Relaxed structures: ScAuSn

In ScAuSn, a fraction x of the Sn atoms was replaced by Ge. Every composition used one cell of 12 atoms with 4 of these sites, and the atoms and the lattice relaxed.

Sc4Au4Sn3Ge (P-43m), relaxed in SCAN (VASP):
{"group": "P-43m", "cell": {"a": 6.36}, "sites": [["Au", "4e", 0.2448, 0.2448, 0.7552], ["Ge", "1a", 0, 0, 0], ["Sc", "1b", 0.5, 0.5, 0.5], ["Sc", "3d", 0, 0, 0.5], ["Sn", "3c", 0, 0.5, 0.5]]}

Sc2Au2SnGe (P-4m2), relaxed in SCAN (VASP):
{"group": "P-4m2", "cell": {"a": 4.459, "c": 6.312}, "sites": [["Au", "2g", 0, 0.5, 0.2405], ["Ge", "1a", 0, 0, 0], ["Sc", "1b", 0.5, 0.5, 0], ["Sc", "1d", 0, 0, 0.5], ["Sn", "1c", 0.5, 0.5, 0.5]]}

Sc4Au4SnGe3 (P-43m), relaxed in SCAN (VASP):
{"group": "P-43m", "cell": {"a": 6.254}, "sites": [["Au", "4e", 0.2545, 0.2545, 0.7455], ["Ge", "3c", 0, 0.5, 0.5], ["Sc", "1b", 0.5, 0.5, 0.5], ["Sc", "3d", 0, 0, 0.5], ["Sn", "1a", 0, 0, 0]]}

ScAuGe (F-43m), relaxed in SCAN (VASP):
{"group": "F-43m", "cell": {"a": 6.194}, "sites": [["Au", "4d", 0.25, 0.25, 0.75], ["Ge", "4a", 0, 0, 0], ["Sc", "4b", 0, 0, 0.5]]}
